Relaxed structures: PbCrO4

Films of PbCrO4 with (001) faces were cut to different thicknesses. Each has the bulk's composition, and bare surfaces. The in-plane lattice was held at the bulk's, and all atoms relaxed.

PbCrO4 (P21/c), relaxed in PBEsol (VASP):
{"group": "P2_1/c", "cell": {"a": 6.75, "b": 7.407, "c": 8.67, "beta": 126.92}, "sites": [["Cr", "4e", 0.319, 0.1657, 0.7009], ["O", "4e", 0.1395, 0.1536, 0.1239], ["O", "4e", 0.1909, 0.0094, 0.7508], ["O", "4e", 0.3463, 0.0984, 0.5319], ["O", "4e", 0.3971, 0.7139, 0.6123], ["Pb", "4e", 0.1799, 0.6428, 0.7798]]}

The (001) surface of PbCrO4 (P21/c), 3.5 Å film, relaxed in PBEsol (VASP) (doubtful):
12
Lattice="6.7512 0 0 0 7.4056 0 0 0 16.0193" pbc="T T F"
O 2.167 2.498 6.483
O 2.03 6.203 6.948
O 0.12 1.175 7.754
Cr 1.119 2.499 7.761
Pb 4.155 2.499 7.812
O 0.119 3.822 7.752
Pb 6.746 6.202 8.207
O 4.031 0.119 8.268
O 4.03 4.878 8.265
Cr 3.031 6.202 8.258
O 2.12 2.5 9.071
O 1.983 6.201 9.536

The (001) surface of PbCrO4 (P21/c), 6.9 Å film, relaxed in PBEsol (VASP) (doubtful):
24
Lattice="6.7512 0 0 0 7.4056 0 0 0 19.4874" pbc="T T F"
O 2.143 2.859 6.507
O 2.219 5.826 7.021
O 0.261 1.066 7.223
Cr 1.024 2.454 7.62
O 6.615 3.629 7.838
O 4.179 0.016 7.98
Pb 4.174 2.608 8.044
Cr 3.071 6.239 8.314
Pb 6.566 6.252 8.322
O 3.918 4.906 8.924
O 1.971 2.224 9.008
O 1.963 6.74 9.45
O 6.337 0.666 10.038
O 6.329 5.181 10.48
O 4.382 2.5 10.563
Pb 1.734 1.154 11.165
Cr 5.229 1.166 11.173
Pb 4.126 4.797 11.444
O 4.121 7.39 11.507
O 1.685 3.776 11.65
Cr 0.525 4.952 11.868
O 1.288 6.339 12.264
O 6.081 1.579 12.466
O 6.157 4.546 12.98

The (001) surface of PbCrO4 (P21/c), 10.4 Å film, relaxed in PBEsol (VASP) (doubtful):
36
Lattice="6.7512 0 0 0 7.4056 0 0 0 22.9555" pbc="T T F"
O 2.17 2.879 6.507
O 2.143 5.943 6.995
O 0.268 1.095 7.216
Cr 1.076 2.457 7.635
O 6.695 3.645 7.905
O 4.169 0.033 7.991
Pb 4.246 2.622 8.004
Cr 3.07 6.236 8.28
Pb 6.584 6.29 8.257
O 3.951 4.889 8.705
O 2.046 2.176 8.996
O 1.992 6.633 9.51
O 6.357 0.665 10.002
O 4.464 2.529 10.513
O 6.279 5.299 10.527
Pb 1.807 1.08 11.139
Cr 5.264 1.2 11.125
O 4.137 0.052 11.47
O 1.562 3.755 11.485
Pb 3.892 4.783 11.816
Cr 0.435 4.903 11.831
O 6.171 1.596 12.428
O 1.234 6.231 12.442
O 6.093 4.368 12.954
O 3.707 2.93 13.446
O 3.653 5.879 13.96
O 1.748 1.187 14.251
Cr 2.628 2.533 14.676
Pb 5.866 2.588 14.698
O 1.529 3.736 14.965
Pb 1.453 6.325 14.951
O 5.755 7.348 15.051
Cr 4.623 6.16 15.32
O 5.431 4.797 15.739
O 3.556 2.24 15.96
O 3.529 6.582 16.448
